Monoclinic Dy2Fe14Ga3C2 from first principles

The starting structure is Materials Project mp-1225932.

Method
VASP relaxed the atoms and the lattice in PBE, with PBE PAW potentials (C, Fe_pv, Ga_d, Dy_3), a 520 eV cutoff, Gaussian smearing of 0.1 eV and 4×4×4 k-points along the computed cell's own vectors. The spins are collinear and spin–orbit coupling is left out, so no moment has an orbital part. An atom's moment is the part within a sphere round it, so the atoms' moments needn't add up to the cell's. In a test, such moments on V to Ni lay typically 0.2 to 0.4 μB from measured ordered moments. In a test, a search of spin orders like the one below ended with antiparallel spins for three in four known antiferromagnets, and with parallel ones for seven in eight ferromagnets.

Computing times, on virtual CPUs of a shared server
Method | k-points | Work | Runs | Total CPU time
PBE (VASP) | 4×4×4 | 1 cell of 21 atoms, relaxed | 6 | 25 h
A total includes any relaxation, mostly from another method's geometry, and further runs for band edges, spin states, other properties or references, whose cells and meshes can differ.

The 4f electrons of Dy are frozen in the core, as in Dy³⁺, so no computed moment includes theirs. By Hund's rules the free ion has 10 μB, from spin and orbit together, and a crystal's field can lower that. The PBE formation energy is against the pure elements, each relaxed by the same method, and has no fitted corrections. In a test on known compounds, such values lay typically 0.05 eV per atom from measured enthalpies, and over 0.18 in one case of ten. It doesn't show whether the crystal is stable against other compounds.

Structure
The crystal is monoclinic, C2/m (No. 12), with a = 9.731 Å, b = 8.537 Å, c = 6.511 Å, β = 98.8°. These and the sites are of the conventional cell, and the computed one has 21 atoms.

Element | Site | Position | Spin moment in PBE, without the 4f electrons of Dy (μB)
C | 4f | 1/4, 1/4, 1/2 | −0.13
Fe | 4i | 0.0912, 0, 0.9048 | 2.44
Fe | 4i | 0.3450, 0, 0.1546 | 2.27
Fe | 8j | 0.4011, 0.2497, 0.3456 | 1.78
Fe | 4g | 0, 0.2977, 0 | 2.26
Fe | 8j | 0.1417, 0.1442, 0.2852 | 1.60
Ga | 2c | 0, 0, 1/2 | −0.11
Ga | 4e | 1/4, 1/4, 0 | −0.13
Dy | 4i | 0.6519, 0, 0.3386 | −0.29

Results
Net spin moment of the 21-atom cell, without the 4f electrons of Dy: PBE gives 25.61 μB
Formation energy: PBE gives −0.150 eV/atom
Volume: PBE gives 12.73 Å³ per atom

In PBE the state given has parallel spins, and no gap or one of under 0.1 eV. Its spins started with sizes of 3 μB on Fe. The crystal was first relaxed from a start with parallel spins, and two other patterns of signs were then tried at that geometry. The first state is the one given. The nearest other had antiparallel spins that cancel, and lay 80 meV per atom of Fe above it. An order that wasn't tried may lie lower. The relaxation kept the symmetry of the atoms and their starting spins. Any distortions of under 0.02 Å were then averaged out.